Crystal record: PbSiTeO6 (P-6c2)

This crystal was built from BaGeTeO6 (P-6c2) by replacing Ba by Pb, then replacing Ge by Si.

Method
r2SCAN: meta-GGA DFT (VASP), gave the structure
HSE06: hybrid DFT (VASP), at the r2SCAN geometry
PBEsol: plane-wave DFT (VASP), relaxed for itself

Computing times, on virtual CPUs of a shared Intel Xeon server
Method | k-points | One run
r2SCAN (VASP) | 5×5×2 | 4.1 min on 1 CPU
PBEsol (VASP) | 5×5×2 | 2.8 min on 1 CPU
mBJ (VASP) | 5×5×2 | 5 min on 1 CPU
mBEEF (VASP) | 5×5×2 | 2.7 min on 2 CPUs
HSE06 (VASP) | 3×3×1 | 2.7 min on 4 CPUs
DSH (VASP) | 3×3×1 | 7.8 min on 2 CPUs
One run is the wall time to compute the 18-atom cell from scratch, at fixed geometry with those k-points, plus any analysis of its bands, orbitals and charges, which differs between methods. One run of DSH (VASP) leaves out the run for its permittivity.

Spin-orbit coupling is left out of the properties listed below, though the crystal holds Pb and Te.

Structure
data_PbSiTeO6
_symmetry_space_group_name_H-M 'P-6c2'
_symmetry_Int_Tables_number 188
_cell_length_a 4.966
_cell_length_b 4.966
_cell_length_c 11.013
_cell_angle_alpha 90
_cell_angle_beta 90
_cell_angle_gamma 120
loop_
_atom_site_label
_atom_site_fract_x
_atom_site_fract_y
_atom_site_fract_z
O1 0.0184 0.3923 0.0943
Si1 0.3333 0.6667 0
Te1 0.6667 0.3333 0
Pb1 0 0 0.25

Si has 6 O at 1.80 Å; Te has 6 O at 1.92 Å; Pb has 6 O at 2.56 Å.

Properties
Property | r2SCAN | HSE06 | PBEsol
Band gap (eV) | 3.10 | 3.92 | 2.26
Formation energy (eV/atom) | −1.827 | n/a | −1.745
Volume per atom (Å³) | 13.07 | n/a | 13.08
Mean static permittivity | n/a | n/a | 15.3
Bulk modulus (GPa) | 127 | n/a | 121
Harmonic-mean electron mass (m_e) | 0.470 | n/a | 0.441

In r2SCAN the gap is indirect; the valence edge is mainly O p and Pb s; the conduction edge is mainly O p and Te s. The hybrid DSH in the program VASP disagrees on the band gap, giving 4.94 eV.

Stability
At 0 K, PBEsol finds no imaginary vibration at the zone centre.